Relaxed structures: Hf3Ge2

In Hf3Ge2, one Hf atom in 18 (6-fold site) was replaced by Mn, Ta or W. All runs used one cell of 30 atoms, in which the atoms and the lattice relaxed.

Mn substituting for Hf (6-fold site) in Hf3Ge2 (P4/mbm), 1 in 18, spin-polarized, relaxed in r2SCAN:
{"group": "Amm2", "cell": {"a": 11.061, "b": 10.045, "c": 10.056}, "sites": [["Ge", "2b", 0.5, 0, 0.1312], ["Ge", "2b", 0.5, 0, 0.8702], ["Ge", "4c", 0.1598, 0, 0.8645], ["Ge", "4c", 0.1682, 0, 0.1306], ["Ge", "4e", 0.5, 0.1314, 0.5021], ["Ge", "8f", 0.1668, 0.1301, 0.5003], ["Hf", "2a", 0, 0, 0.3287], ["Hf", "4c", 0.3328, 0, 0.6717], ["Hf", "4c", 0.3331, 0, 0.3321], ["Hf", "4d", 0, 0.1704, 0.003], ["Hf", "4e", 0.5, 0.25, 0.7508], ["Hf", "8f", 0.1641, 0.2499, 0.7503], ["Hf", "8f", 0.3314, 0.1694, 0.9997], ["Mn", "2a", 0, 0, 0.6587]]}

Mn substituting for Hf (6-fold site) in Hf3Ge2 (P4/mbm), 1 in 18, spin-polarized, relaxed in PBEsol:
{"group": "Amm2", "cell": {"a": 10.842, "b": 10.017, "c": 9.999}, "sites": [["Ge", "2b", 0.5, 0, 0.1309], ["Ge", "2b", 0.5, 0, 0.8709], ["Ge", "4c", 0.1551, 0, 0.8618], ["Ge", "4c", 0.1683, 0, 0.13], ["Ge", "4e", 0.5, 0.1313, 0.5024], ["Ge", "8f", 0.1647, 0.1287, 0.5025], ["Hf", "2a", 0, 0, 0.3286], ["Hf", "4c", 0.3325, 0, 0.6724], ["Hf", "4c", 0.3326, 0, 0.3322], ["Hf", "4d", 0, 0.1704, 0.0037], ["Hf", "4e", 0.5, 0.2497, 0.2508], ["Hf", "8f", 0.1628, 0.2499, 0.7504], ["Hf", "8f", 0.3304, 0.17, 0.9991], ["Mn", "2a", 0, 0, 0.6548]]}

Ta substituting for Hf (6-fold site) in Hf3Ge2 (P4/mbm), 1 in 18, relaxed in r2SCAN:
{"group": "Amm2", "cell": {"a": 11.051, "b": 10.051, "c": 10.043}, "sites": [["Ge", "2b", 0.5, 0, 0.1306], ["Ge", "2b", 0.5, 0, 0.8696], ["Ge", "4c", 0.164, 0, 0.8672], ["Ge", "4c", 0.166, 0, 0.131], ["Ge", "4e", 0.5, 0.1312, 0.5004], ["Ge", "8f", 0.1653, 0.1298, 0.5012], ["Hf", "2a", 0, 0, 0.3325], ["Hf", "4c", 0.3324, 0, 0.3302], ["Hf", "4c", 0.3332, 0, 0.6698], ["Hf", "4d", 0, 0.1693, 0.9995], ["Hf", "4e", 0.5, 0.2499, 0.25], ["Hf", "8f", 0.1626, 0.249, 0.7497], ["Hf", "8f", 0.3315, 0.1698, 0.9997], ["Ta", "2a", 0, 0, 0.6685]]}

Ta substituting for Hf (6-fold site) in Hf3Ge2 (P4/mbm), 1 in 18, relaxed in PBEsol:
{"group": "Amm2", "cell": {"a": 10.88, "b": 10.015, "c": 10.007}, "sites": [["Ge", "2b", 0.5, 0, 0.1303], ["Ge", "2b", 0.5, 0, 0.8699], ["Ge", "4c", 0.1641, 0, 0.8675], ["Ge", "4c", 0.166, 0, 0.1306], ["Ge", "4e", 0.5, 0.1308, 0.5002], ["Ge", "8f", 0.1654, 0.1295, 0.5013], ["Hf", "2a", 0, 0, 0.3317], ["Hf", "4c", 0.3324, 0, 0.3298], ["Hf", "4c", 0.3333, 0, 0.6704], ["Hf", "4d", 0, 0.1699, 0.9996], ["Hf", "4e", 0.5, 0.25, 0.25], ["Hf", "8f", 0.1631, 0.2492, 0.7498], ["Hf", "8f", 0.3317, 0.1704, 0.9997], ["Ta", "2a", 0, 0, 0.6689]]}

W substituting for Hf (6-fold site) in Hf3Ge2 (P4/mbm), 1 in 18, relaxed in r2SCAN:
{"group": "Amm2", "cell": {"a": 10.997, "b": 10.039, "c": 10.04}, "sites": [["Ge", "2b", 0.5, 0, 0.1304], ["Ge", "2b", 0.5, 0, 0.8697], ["Ge", "4c", 0.1616, 0, 0.8656], ["Ge", "4c", 0.1661, 0, 0.1315], ["Ge", "4e", 0.5, 0.1316, 0.5009], ["Ge", "8f", 0.1646, 0.1291, 0.5018], ["Hf", "2a", 0, 0, 0.3333], ["Hf", "4c", 0.3321, 0, 0.3309], ["Hf", "4c", 0.3332, 0, 0.6699], ["Hf", "4d", 0, 0.1687, 0.9997], ["Hf", "4e", 0.5, 0.2499, 0.2502], ["Hf", "8f", 0.1607, 0.2486, 0.7495], ["Hf", "8f", 0.3302, 0.1696, 0.9993], ["W", "2a", 0, 0, 0.667]]}

W substituting for Hf (6-fold site) in Hf3Ge2 (P4/mbm), 1 in 18, relaxed in PBEsol:
{"group": "Amm2", "cell": {"a": 10.841, "b": 10.005, "c": 9.996}, "sites": [["Ge", "2b", 0.5, 0, 0.1302], ["Ge", "2b", 0.5, 0, 0.87], ["Ge", "4c", 0.1615, 0, 0.8659], ["Ge", "4c", 0.1662, 0, 0.1311], ["Ge", "4e", 0.5, 0.1312, 0.5008], ["Ge", "8f", 0.1647, 0.129, 0.5018], ["Hf", "2a", 0, 0, 0.3327], ["Hf", "4c", 0.3321, 0, 0.3306], ["Hf", "4c", 0.3331, 0, 0.6704], ["Hf", "4d", 0, 0.1693, 0.9999], ["Hf", "4e", 0.5, 0.2499, 0.2502], ["Hf", "8f", 0.1614, 0.2488, 0.7496], ["Hf", "8f", 0.3304, 0.1701, 0.9993], ["W", "2a", 0, 0, 0.6669]]}
